Relaxed structures: Cd4SSe2Te

In Cd4SSe2Te, a fraction x of the Cd atoms was replaced by Hg. Every composition used one cell of 8 atoms with 4 of these sites, and the atoms and the lattice relaxed.

Cd4SSe2Te (I-42m), relaxed in N12 (VASP):
{"group": "I-42m", "cell": {"a": 6.145, "c": 12.245}, "sites": [["Cd", "8i", 0.2323, 0.2323, 0.6262], ["S", "2b", 0, 0, 0.5], ["Se", "4d", 0, 0.5, 0.25], ["Te", "2a", 0, 0, 0]]}

Cd4SSe2Te (I-42m), relaxed in HISS+SOC (our DFT code):
{"group": "I-42m", "cell": {"a": 6.151, "c": 12.257}, "sites": [["Cd", "8i", 0.2321, 0.2321, 0.6265], ["S", "2b", 0, 0, 0.5], ["Se", "4d", 0, 0.5, 0.25], ["Te", "2a", 0, 0, 0]]}

Cd3HgSSe2Te (Cm), relaxed in r2SCAN (our DFT code):
{"group": "Cm", "cell": {"a": 8.745, "b": 8.756, "c": 7.562, "beta": 125.3}, "sites": [["Cd", "2a", 0.3976, 0, 0.2568], ["Cd", "4b", 0.3714, 0.2309, 0.7471], ["Hg", "2a", 0.3611, 0.5, 0.2481], ["S", "2a", 0.4977, 0, 0.9996], ["Se", "4b", 0.4994, 0.2492, 0.5019], ["Te", "2a", 0.002, 0, 0.9974]]}

Cd3HgSSe2Te (Cm), relaxed in PBEsol (our DFT code):
{"group": "Cm", "cell": {"a": 8.669, "b": 8.679, "c": 7.492, "beta": 125.32}, "sites": [["Cd", "2a", 0.3969, 0, 0.2559], ["Cd", "4b", 0.3719, 0.2309, 0.7474], ["Hg", "2a", 0.3606, 0.5, 0.2488], ["S", "2a", 0.4981, 0, 0.9998], ["Se", "4b", 0.4995, 0.2492, 0.5017], ["Te", "2a", 0.0017, 0, 0.9973]]}

Cd3HgSSe2Te (Cm), relaxed in HSE06 (our DFT code):
{"group": "Cm", "cell": {"a": 8.755, "b": 8.765, "c": 7.567, "beta": 125.34}, "sites": [["Cd", "2a", 0.3591, 0.5, 0.2556], ["Cd", "4b", 0.3754, 0.2313, 0.7473], ["Hg", "2a", 0.3878, 0, 0.2493], ["S", "2a", 0.0014, 0.5, 0], ["Se", "4b", 0.0021, 0.2495, 0.5013], ["Te", "2a", 0.4968, 0.5, 0.998]]}

Cd2Hg2SSe2Te (C2), relaxed in PBEsol (our DFT code):
{"group": "C2", "cell": {"a": 13.706, "b": 6.142, "c": 6.141, "beta": 116.59}, "sites": [["Cd", "4c", 0.1278, 0.7315, 0.3994], ["Hg", "4c", 0.1243, 0.2674, 0.8621], ["S", "2b", 0, 0.5028, 0.5], ["Se", "4c", 0.2497, 0.0027, 0.7484], ["Te", "2a", 0, 0.994, 0]]}

Cd2Hg2SSe2Te (C2), relaxed in N12 (VASP):
{"group": "C2", "cell": {"a": 13.782, "b": 6.178, "c": 6.177, "beta": 116.55}, "sites": [["Cd", "4c", 0.1273, 0.732, 0.3989], ["Hg", "4c", 0.1245, 0.2666, 0.8633], ["S", "2b", 0, 0.5039, 0.5], ["Se", "4c", 0.2498, 0.0028, 0.7469], ["Te", "2a", 0, 0.9934, 0]]}

Cd2Hg2SSe2Te (C2), relaxed in HSE06 (our DFT code):
{"group": "C2", "cell": {"a": 13.84, "b": 6.198, "c": 6.196, "beta": 116.59}, "sites": [["Cd", "4c", 0.1277, 0.2682, 0.8565], ["Hg", "4c", 0.1246, 0.7334, 0.3863], ["S", "2b", 0, 0.4979, 0.5], ["Se", "4c", 0.2498, 0.9973, 0.7505], ["Te", "2a", 0, 0.0044, 0]]}

Cd2Hg2SSe2Te (C2), relaxed in HISS+SOC (our DFT code):
{"group": "C2", "cell": {"a": 13.724, "b": 6.144, "c": 6.142, "beta": 116.53}, "sites": [["Cd", "4c", 0.1278, 0.2685, 0.8567], ["Hg", "4c", 0.1245, 0.7333, 0.387], ["S", "2b", 0, 0.4991, 0.5], ["Se", "4c", 0.2498, 0.9973, 0.7489], ["Te", "2a", 0, 0.0028, 0]]}

CdHg3SSe2Te (Cm), relaxed in PBEsol (our DFT code):
{"group": "Cm", "cell": {"a": 8.71, "b": 8.703, "c": 7.519, "beta": 125.35}, "sites": [["Cd", "2a", 0.3988, 0, 0.2555], ["Hg", "2a", 0.3583, 0.5, 0.2483], ["Hg", "4b", 0.3718, 0.2342, 0.7481], ["S", "2a", 0.4989, 0, 0.0001], ["Se", "4b", 0.498, 0.2495, 0.4986], ["Te", "2a", 0.0043, 0, 0.0024]]}

CdHg3SSe2Te (Cm), relaxed in HSE06 (our DFT code):
{"group": "Cm", "cell": {"a": 8.762, "b": 8.757, "c": 7.591, "beta": 125.16}, "sites": [["Cd", "2a", 0.3985, 0, 0.2558], ["Hg", "2a", 0.3592, 0.5, 0.248], ["Hg", "4b", 0.3716, 0.235, 0.7482], ["S", "2a", 0.4992, 0, 0.9999], ["Se", "4b", 0.4981, 0.25, 0.499], ["Te", "2a", 0.0038, 0, 0.0019]]}

Hg4SSe2Te (I-42m), relaxed in N12 (VASP):
{"group": "I-42m", "cell": {"a": 6.216, "c": 12.389}, "sites": [["Hg", "8i", 0.2339, 0.2339, 0.6257], ["S", "2b", 0, 0, 0.5], ["Se", "4d", 0, 0.5, 0.25], ["Te", "2a", 0, 0, 0]]}

Hg4SSe2Te (I-42m), relaxed in HSE06 (our DFT code):
{"group": "I-42m", "cell": {"a": 6.219, "c": 12.38}, "sites": [["Hg", "8i", 0.2338, 0.2338, 0.6259], ["S", "2b", 0, 0, 0.5], ["Se", "4d", 0, 0.5, 0.25], ["Te", "2a", 0, 0, 0]]}

Hg4SSe2Te (I-42m), relaxed in HISS+SOC (our DFT code):
{"group": "I-42m", "cell": {"a": 6.135, "c": 12.296}, "sites": [["Hg", "8i", 0.2337, 0.2337, 0.6258], ["S", "2b", 0, 0, 0.5], ["Se", "4d", 0, 0.5, 0.25], ["Te", "2a", 0, 0, 0]]}
